Trigonal Hf4IrNi2Zn from first principles

Hf4IrNi2Zn was built from Sc4IrNi2Zn (R-3m) by replacing Sc by Hf.

How was it computed?
r2SCAN: meta-GGA DFT (VASP), gave the structure
PBEsol: plane-wave DFT (VASP), relaxed for itself
MACE-MPA-0: machine-learned potential, relaxed for itself

Computing times, on virtual CPUs of a shared Intel Xeon server
Method | k-points | One run
r2SCAN (VASP) | 10×10×10 | 6.6 min on 16 CPUs
PBEsol (VASP) | 10×10×10 | 2 min on 12 CPUs
MACE-MPA-0 | n/a | under 1 s on 1 CPU
One run is the wall time to compute the 8-atom cell from scratch, at fixed geometry with those k-points, plus any analysis of its bands, orbitals and charges, which differs between methods.

A machine-learned potential finds that this structure, once disturbed, distorts and gains at least 7 meV per atom. The properties listed below are for a state with no moment on Ni. The density of states is a broadened average over interpolated bands, and can be 20% or more from the value at the Fermi level itself.

Where are the atoms?
The crystal is trigonal (R-3m). Its primitive cell in POSCAR format:
Hf4IrNi2Zn
1.0
-3.898 2.2505 0
0 4.501 0
-1.2993 -2.2505 -7.6288
Hf Ni Zn Ir
4 2 1 1
Direct
0.1222 0.7555 0.6333
0.8778 0.2445 0.3667
0.3746 0.2509 0.8763
0.6254 0.7491 0.1237
0.2354 0.5292 0.2938
0.7646 0.4708 0.7062
0.5 0 0.5
0 0 0

What does the calculation predict?
Property | Method and value
Formation energy (eV/atom) | r2SCAN gives −0.562, PBEsol gives −0.539, MACE-MPA-0 gives −0.514
Volume per atom (Å³) | r2SCAN gives 16.73, PBEsol gives 16.43, MACE-MPA-0 gives 17.32
Bulk modulus (GPa) | MACE-MPA-0 gives 145
Density of states within 0.4 eV of E_F (states/eV per atom) | r2SCAN gives 0.60, PBEsol gives 0.65

It has no band gap in r2SCAN, and the states at the Fermi level are mainly Hf d and Ni d.

What is known of its stability?
At 0 K, MACE-MPA-0 finds it unstable, with imaginary vibration in a supercell of 64 atoms (down to 32i cm⁻¹).